Relaxed structures: CaZn2Al2

The amount of Sn in CaZn2Al2 was varied, by putting it in place of one Zn atom (5-fold site) in cells of 50, 20 and 10 atoms. In each cell the atoms and the lattice relaxed.

CaZn2Al2 (P4/nmm), relaxed in LDA (GPAW):
{"group": "P4/nmm", "origin": 2, "cell": {"a": 4.082, "c": 10.911}, "sites": [["Al", "2b", 0.25, 0.75, 0.5], ["Al", "2c", 0.25, 0.25, 0.1353], ["Ca", "2c", 0.25, 0.25, 0.7515], ["Zn", "2a", 0.25, 0.75, 0], ["Zn", "2c", 0.25, 0.25, 0.3595]]}

CaZn2Al2 (P4/nmm), relaxed in SCAN (VASP):
{"group": "P4/nmm", "origin": 2, "cell": {"a": 4.152, "c": 10.994}, "sites": [["Al", "2b", 0.25, 0.75, 0.5], ["Al", "2c", 0.25, 0.25, 0.1335], ["Ca", "2c", 0.25, 0.25, 0.7529], ["Zn", "2a", 0.25, 0.75, 0], ["Zn", "2c", 0.25, 0.25, 0.3599]]}

CaZn2Al2 (P4/nmm), relaxed in HSE06 (our DFT code):
{"group": "P4/nmm", "origin": 2, "cell": {"a": 4.179, "c": 11.303}, "sites": [["Al", "2b", 0.25, 0.75, 0.5], ["Al", "2c", 0.25, 0.25, 0.1363], ["Ca", "2c", 0.25, 0.25, 0.7506], ["Zn", "2a", 0.25, 0.75, 0], ["Zn", "2c", 0.25, 0.25, 0.3593]]}

Sn substituting for Zn (5-fold site) in CaZn2Al2 (P4/nmm), 5% Sn, relaxed in r2SCAN (our DFT code):
{"group": "P4", "cell": {"a": 9.359, "c": 11.11}, "sites": [["Al", "1a", 0, 0, 0.8667], ["Al", "1b", 0.5, 0.5, 0.1136], ["Al", "2c", 0, 0.5, 0.4981], ["Al", "4d", 0.0989, 0.7018, 0.1357], ["Al", "4d", 0.0989, 0.2002, 0.4998], ["Al", "4d", 0.1985, 0.4005, 0.8653], ["Al", "4d", 0.2898, 0.6056, 0.5085], ["Ca", "1a", 0, 0, 0.2492], ["Ca", "1b", 0.5, 0.5, 0.7528], ["Ca", "4d", 0.0996, 0.7014, 0.754], ["Ca", "4d", 0.1959, 0.3988, 0.244], ["Sn", "1b", 0.5, 0.5, 0.3562], ["Zn", "1a", 0, 0, 0.6407], ["Zn", "2c", 0, 0.5, 0.0016], ["Zn", "4d", 0.0993, 0.701, 0.3598], ["Zn", "4d", 0.1007, 0.2004, 0.0001], ["Zn", "4d", 0.197, 0.3995, 0.6411], ["Zn", "4d", 0.2916, 0.6049, 0.9969]]}

Sn substituting for Zn (5-fold site) in CaZn2Al2 (P4/nmm), 5% Sn, relaxed in PBEsol (our DFT code):
{"group": "P4", "cell": {"a": 9.292, "c": 11.066}, "sites": [["Al", "1a", 0, 0, 0.8662], ["Al", "1b", 0.5, 0.5, 0.1124], ["Al", "2c", 0, 0.5, 0.4979], ["Al", "4d", 0.0985, 0.2002, 0.4998], ["Al", "4d", 0.0985, 0.7021, 0.1366], ["Al", "4d", 0.1984, 0.4006, 0.8648], ["Al", "4d", 0.2906, 0.6053, 0.5089], ["Ca", "1a", 0, 0, 0.2496], ["Ca", "1b", 0.5, 0.5, 0.7529], ["Ca", "4d", 0.0998, 0.7015, 0.7538], ["Ca", "4d", 0.196, 0.399, 0.2442], ["Sn", "1b", 0.5, 0.5, 0.3543], ["Zn", "1a", 0, 0, 0.6413], ["Zn", "2c", 0, 0.5, 0.0019], ["Zn", "4d", 0.1, 0.7009, 0.3595], ["Zn", "4d", 0.1007, 0.2003, 0.0001], ["Zn", "4d", 0.1965, 0.3994, 0.6416], ["Zn", "4d", 0.2906, 0.6055, 0.9966]]}

Sn substituting for Zn (5-fold site) in CaZn2Al2 (P4/nmm), 5% Sn, relaxed in HSE06 (our DFT code):
{"group": "P4", "cell": {"a": 9.387, "c": 11.331}, "sites": [["Al", "1a", 0, 0, 0.8655], ["Al", "1b", 0.5, 0.5, 0.1206], ["Al", "2c", 0, 0.5, 0.4976], ["Al", "4d", 0.0986, 0.2004, 0.4996], ["Al", "4d", 0.0996, 0.7016, 0.1367], ["Al", "4d", 0.1992, 0.4009, 0.8635], ["Al", "4d", 0.2895, 0.6059, 0.5078], ["Ca", "1a", 0, 0, 0.2495], ["Ca", "1b", 0.5, 0.5, 0.7503], ["Ca", "4d", 0.0998, 0.7013, 0.7534], ["Ca", "4d", 0.1957, 0.3987, 0.2451], ["Sn", "1b", 0.5, 0.5, 0.3586], ["Zn", "1a", 0, 0, 0.6415], ["Zn", "2c", 0, 0.5, 0.0011], ["Zn", "4d", 0.0992, 0.7014, 0.3584], ["Zn", "4d", 0.1005, 0.2011, 0.9999], ["Zn", "4d", 0.1968, 0.3995, 0.6418], ["Zn", "4d", 0.2938, 0.6039, 0.9979]]}

Sn substituting for Zn (5-fold site) in CaZn2Al2 (P4/nmm), 12.5% Sn, relaxed in r2SCAN (our DFT code):
{"group": "I4mm", "cell": {"a": 5.942, "c": 22.462}, "sites": [["Al", "2a", 0, 0, 0.1945], ["Al", "2a", 0, 0, 0.6795], ["Al", "4b", 0, 0.5, 0.3169], ["Al", "8c", 0.2397, 0.2397, 0.4958], ["Ca", "2a", 0, 0, 0.3689], ["Ca", "2a", 0, 0, 0.8743], ["Ca", "4b", 0, 0.5, 0.1313], ["Sn", "2a", 0, 0, 0.0728], ["Zn", "2a", 0, 0, 0.5697], ["Zn", "4b", 0, 0.5, 0.4281], ["Zn", "8c", 0.237, 0.237, 0.7511]]}

Sn substituting for Zn (5-fold site) in CaZn2Al2 (P4/nmm), 12.5% Sn, relaxed in PBEsol (our DFT code):
{"group": "I4mm", "cell": {"a": 5.896, "c": 22.396}, "sites": [["Al", "2a", 0, 0, 0.195], ["Al", "2a", 0, 0, 0.6788], ["Al", "4b", 0, 0.5, 0.3172], ["Al", "8c", 0.2411, 0.2411, 0.4956], ["Ca", "2a", 0, 0, 0.3692], ["Ca", "2a", 0, 0, 0.8745], ["Ca", "4b", 0, 0.5, 0.131], ["Sn", "2a", 0, 0, 0.074], ["Zn", "2a", 0, 0, 0.5694], ["Zn", "4b", 0, 0.5, 0.4277], ["Zn", "8c", 0.2357, 0.2357, 0.7512]]}

Sn substituting for Zn (5-fold site) in CaZn2Al2 (P4/nmm), 12.5% Sn, relaxed in HSE06 (our DFT code):
{"group": "I4mm", "cell": {"a": 5.949, "c": 22.92}, "sites": [["Al", "2a", 0, 0, 0.191], ["Al", "2a", 0, 0, 0.6795], ["Al", "4b", 0, 0.5, 0.3179], ["Al", "8c", 0.2397, 0.2397, 0.4966], ["Ca", "2a", 0, 0, 0.3696], ["Ca", "2a", 0, 0, 0.8748], ["Ca", "4b", 0, 0.5, 0.1305], ["Sn", "2a", 0, 0, 0.072], ["Zn", "2a", 0, 0, 0.5709], ["Zn", "4b", 0, 0.5, 0.4278], ["Zn", "8c", 0.24, 0.24, 0.7509]]}

Sn substituting for Zn (5-fold site) in CaZn2Al2 (P4/nmm), 25% Sn, relaxed in r2SCAN (our DFT code):
10
Lattice="4.2395 0 0 0 4.2395 0 0 0 11.3851" pbc="T T T"
Zn 0 0 0.062
Zn 2.12 2.12 0.062
Al 0 2.12 1.531
Ca 2.12 0 2.709
Zn 0 2.12 4.02
Al 0 0 5.476
Al 2.12 2.12 5.476
Sn 2.12 0 7.327
Ca 0 2.12 8.84
Al 2.12 0 10.039

Sn substituting for Zn (5-fold site) in CaZn2Al2 (P4/nmm), 25% Sn, relaxed in PBEsol (our DFT code):
10
Lattice="4.2095 0 0 0 4.2095 0 0 0 11.3442" pbc="T T T"
Zn 0 0 0.064
Zn 2.105 2.105 0.064
Al 0 2.105 1.529
Ca 2.105 0 2.71
Zn 0 2.105 3.995
Al 0 0 5.455
Al 2.105 2.105 5.455
Sn 2.105 0 7.31
Ca 0 2.105 8.798
Al 2.105 0 10

Sn substituting for Zn (5-fold site) in CaZn2Al2 (P4/nmm), 25% Sn, relaxed in LDA (GPAW):
10
Lattice="4.1594 0 0 0 4.1594 0 0 0 11.2042" pbc="T T T"
Zn 0 0 0.065
Zn 2.08 2.08 0.065
Al 0 2.08 1.509
Ca 2.08 0 2.672
Zn 0 2.08 3.946
Al 0 0 5.382
Al 2.08 2.08 5.382
Sn 2.08 0 7.223
Ca 0 2.08 8.689
Al 2.08 0 9.884

Sn substituting for Zn (5-fold site) in CaZn2Al2 (P4/nmm), 25% Sn, relaxed in SCAN (VASP):
10
Lattice="4.2263 0 0 0 4.2263 0 0 0 11.3085" pbc="T T T"
Zn 0 0 0.062
Zn 2.113 2.113 0.062
Al 0 2.113 1.51
Ca 2.113 0 2.7
Zn 0 2.113 3.988
Al 0 0 5.425
Al 2.113 2.113 5.425
Sn 2.113 0 7.291
Ca 0 2.113 8.77
Al 2.113 0 10.001

Sn substituting for Zn (5-fold site) in CaZn2Al2 (P4/nmm), 25% Sn, relaxed in HSE06 (our DFT code):
10
Lattice="4.2657 0 0 0 4.2657 0 0 0 11.4909" pbc="T T T"
Zn 0 0 0.05
Zn 2.133 2.133 0.05
Al 0 2.133 1.555
Ca 2.133 0 2.751
Zn 0 2.133 4.063
Al 0 0 5.556
Al 2.133 2.133 5.556
Sn 2.133 0 7.39
Ca 0 2.133 8.898
Al 2.133 0 10.096
